Relaxed structures: SnO2

The amount of Ge in SnO2 was varied, by putting it in place of one O atom in cells of 24, 12 and 6 atoms. In each cell the atoms and the lattice relaxed.

Ge substituting for O in SnO2 (P42/mnm), 6.25% Ge, relaxed in r2SCAN (VASP):
{"group": "Imm2", "cell": {"a": 6.81, "b": 13.108, "c": 7.062}, "sites": [["Ge", "2a", 0, 0, 0.2866], ["O", "2a", 0, 0, 0.6794], ["O", "2b", 0, 0.5, 0.313], ["O", "2b", 0, 0.5, 0.6979], ["O", "4d", 0, 0.2578, 0.3094], ["O", "4d", 0, 0.2579, 0.7005], ["O", "8e", 0.1895, 0.3752, 0.0102], ["O", "8e", 0.1957, 0.1304, 0.9869], ["Sn", "2a", 0, 0, 0.949], ["Sn", "2b", 0, 0.5, 0.0125], ["Sn", "4d", 0, 0.141, 0.5157], ["Sn", "4d", 0, 0.2512, 0.0108], ["Sn", "4d", 0, 0.3775, 0.5002]]}

Ge substituting for O in SnO2 (P42/mnm), 6.25% Ge, relaxed in PBEsol (VASP):
{"group": "Imm2", "cell": {"a": 6.819, "b": 13.157, "c": 7.073}, "sites": [["Ge", "2a", 0, 0, 0.2838], ["O", "2a", 0, 0, 0.6751], ["O", "2b", 0, 0.5, 0.3135], ["O", "2b", 0, 0.5, 0.6985], ["O", "4d", 0, 0.2577, 0.7009], ["O", "4d", 0, 0.2584, 0.3098], ["O", "8e", 0.1898, 0.3753, 0.0091], ["O", "8e", 0.1948, 0.1297, 0.9899], ["Sn", "2a", 0, 0, 0.945], ["Sn", "2b", 0, 0.5, 0.0124], ["Sn", "4d", 0, 0.1417, 0.5148], ["Sn", "4d", 0, 0.2513, 0.0109], ["Sn", "4d", 0, 0.3778, 0.5014]]}

Ge substituting for O in SnO2 (P42/mnm), 12.5% Ge, relaxed in r2SCAN (VASP):
12
Lattice="-5.1453 -0.2883 -3.2806 5.1453 0.2883 -3.2806 -0.2883 -5.1453 -3.2806" pbc="T T T"
O -1.227 -4.251 -8.13
Sn 0.002 -4.855 -6.561
O 1.449 -3.409 -6.561
O -1.227 -4.251 -4.993
Sn 2.52 -2.337 -5.005
Sn -2.626 -2.626 -4.836
O 0.895 -0.939 -4.849
Ge 1.242 -3.615 -3.281
O -1.728 -1.728 -3.281
O 3.485 -1.372 -3.281
Sn 4.882 0.025 -3.281
O 0.895 -0.939 -1.712

Ge substituting for O in SnO2 (P42/mnm), 12.5% Ge, relaxed in PBEsol (VASP):
12
Lattice="-5.1692 -0.3065 -3.2761 5.1692 0.3065 -3.2761 -0.3065 -5.1692 -3.2761" pbc="T T T"
O -1.246 -4.273 -8.123
Sn -0.002 -4.864 -6.552
O 1.449 -3.414 -6.552
O -1.246 -4.273 -4.982
Sn 2.531 -2.331 -4.999
Sn -2.638 -2.638 -4.829
O 0.896 -0.94 -4.846
Ge 1.221 -3.642 -3.276
O -1.733 -1.733 -3.276
O 3.485 -1.377 -3.276
Sn 4.886 0.024 -3.276
O 0.896 -0.94 -1.706

Ge substituting for O in SnO2 (P42/mnm), 25% Ge, relaxed in r2SCAN (VASP):
6
Lattice="0 0 3.0771 5.8641 0.9612 0 0.9442 5.9061 0" pbc="T T T"
O 5.261 2.09 1.524
Sn 3.537 3.465 1.524
O 1.48 4.545 1.524
Ge 2.35 1.185 3.062
O 4.68 5.966 3.062
Sn 6.6 6.658 3.062

Ge substituting for O in SnO2 (P42/mnm), 25% Ge, relaxed in PBEsol (VASP):
6
Lattice="0 0 3.1058 5.7672 0.7895 0 0.8026 5.6195 0" pbc="T T T"
O 5.156 1.91 1.538
Sn 3.515 3.374 1.538
O 1.33 4.218 1.538
Ge 2.293 1.137 3.091
O 4.405 5.482 3.091
Sn 6.375 6.187 3.091

Ge substituting for O in SnO2 (P42/mnm), 25% Ge, relaxed in LDA (GPAW):
6
Lattice="0 0 3.0675 5.6896 0.7618 0 0.7801 5.5108 0" pbc="T T T"
O 5.075 1.853 1.519
Sn 3.49 3.33 1.519
O 1.301 4.119 1.519
Ge 2.246 1.137 3.053
O 4.333 5.352 3.053
Sn 6.277 6.043 3.053

Ge substituting for O in SnO2 (P42/mnm), 25% Ge, relaxed in TPSS (VASP):
6
Lattice="0 0 3.1176 5.8396 0.8084 0 0.8314 5.6315 0" pbc="T T T"
O 5.207 1.92 1.544
Sn 3.579 3.431 1.544
O 1.372 4.238 1.544
Ge 2.324 1.154 3.103
O 4.492 5.464 3.103
Sn 6.455 6.209 3.103
